Relaxed structures: WAg

In WAg, every W atom was replaced by Mo, Ta or Re. Each began in the structure of WAg, and the atoms and the lattice relaxed within its symmetry.

WAg (Cmmm), unstable to distortion according to a learned potential, relaxed in vdW-DF2 (SIESTA):
{"group": "Cmmm", "cell": {"a": 3.056, "b": 4.608, "c": 5.184}, "sites": [["Ag", "2a", 0, 0, 0], ["W", "2c", 0, 0.5, 0.5]]}

MoAg (Cmmm), unstable to distortion according to a learned potential, relaxed in PBE (VASP):
{"group": "Cmmm", "cell": {"a": 3.465, "b": 4.039, "c": 4.7}, "sites": [["Ag", "2a", 0, 0, 0], ["Mo", "2c", 0, 0.5, 0.5]]}

MoAg (Cmmm), unstable to distortion according to a learned potential, relaxed in vdW-DF2 (SIESTA) (doubtful: it relaxed to a cell whose proportions differ from the given one's by over 8%):
{"group": "Cmmm", "cell": {"a": 3.358, "b": 4.306, "c": 5.009}, "sites": [["Ag", "2a", 0, 0, 0], ["Mo", "2c", 0, 0.5, 0.5]]}

TaAg (Cmmm), unstable to distortion according to a learned potential, relaxed in PBE (VASP):
{"group": "Cmmm", "cell": {"a": 3.195, "b": 4.501, "c": 4.967}, "sites": [["Ag", "2a", 0, 0, 0], ["Ta", "2c", 0, 0.5, 0.5]]}

TaAg (Cmmm), unstable to distortion according to a learned potential, relaxed in vdW-DF2 (SIESTA):
{"group": "Cmmm", "cell": {"a": 3.234, "b": 4.614, "c": 5.16}, "sites": [["Ag", "2a", 0, 0, 0], ["Ta", "2c", 0, 0.5, 0.5]]}

ReAg (Cmmm), unstable to distortion according to a learned potential, relaxed in r2SCAN (VASP):
{"group": "Cmmm", "cell": {"a": 3.009, "b": 4.33, "c": 4.856}, "sites": [["Ag", "2a", 0, 0, 0], ["Re", "2c", 0, 0.5, 0.5]]}

ReAg (Cmmm), unstable to distortion according to a learned potential, relaxed in vdW-DF2 (SIESTA):
{"group": "Cmmm", "cell": {"a": 3.091, "b": 4.482, "c": 5.09}, "sites": [["Ag", "2a", 0, 0, 0], ["Re", "2c", 0, 0.5, 0.5]]}

TaAg (Cmmm), held on the lattice of WAg, relaxed in PBE (VASP):
{"group": "Cmmm", "cell": {"a": 2.991, "b": 4.507, "c": 4.999}, "sites": [["Ag", "2a", 0, 0, 0], ["Ta", "2c", 0, 0.5, 0.5]]}

TaAg (Cmmm), held on the lattice of WAg, relaxed in vdW-DF2 (SIESTA):
{"group": "Cmmm", "cell": {"a": 3.056, "b": 4.608, "c": 5.183}, "sites": [["Ag", "2a", 0, 0, 0], ["Ta", "2c", 0, 0.5, 0.5]]}
